Computed properties of La3Co2Zn2 (C2/m)

The starting structure is a calculated one from the Alexandria database (agm005557455).

How was it computed?
The geometry is from PBEsol (VASP, 500 eV cutoff) under symmetry constraints. Single-point runs followed with r2SCAN (VASP). Values from the machine-learned potential PET-OMat-S follow a separate relaxation.

Computing times, on virtual CPUs of a shared AMD EPYC server
Method | k-points | One run
PBEsol (VASP) | 10×10×5 | 2.5 min on 16 CPUs
r2SCAN (VASP) | 10×10×5 | 12 min on 16 CPUs
MVS (VASP) | 10×10×5 | 11 min on 16 CPUs
PET-OMat-S | n/a | under 1 s on 1 CPU
One run is the wall time to compute the 7-atom cell from scratch, at fixed geometry with those k-points, plus any analysis of its bands, orbitals and charges, which differs between methods.

The properties listed below are for a state with no moment on Co. The density of states is a broadened average over interpolated bands, and can be 20% or more from the value at the Fermi level itself.

Where are the atoms?
data_La3Co2Zn2
_symmetry_space_group_name_H-M 'C2/m'
_symmetry_Int_Tables_number 12
_cell_length_a 11.193
_cell_length_b 3.764
_cell_length_c 7.82
_cell_angle_alpha 90
_cell_angle_beta 110.41
_cell_angle_gamma 90
loop_
_atom_site_label
_atom_site_fract_x
_atom_site_fract_y
_atom_site_fract_z
Co1 0.3054 0 0.0747
Zn1 0.5182 0 0.3362
La1 0 0 0
La2 0.1989 0 0.6743

What does the calculation predict?
Property | PBEsol | PET-OMat-S | r2SCAN
Formation energy (eV/atom) | −0.194 | −0.224 | n/a
Volume per atom (Å³) | 22.06 | 23.40 | n/a
Bulk modulus (GPa) | n/a | 49 | n/a
Density of states at E_F (states/eV per atom) | 0.81 | n/a | 0.73

It has no band gap in PBEsol, and the states at the Fermi level are mainly Co d and La d. PBEsol in the program GPAW has no result, as it didn't converge within the allowed steps.

What is known of its stability?
At 0 K, PET-OMat-S finds no imaginary vibration in a supercell of 56 atoms.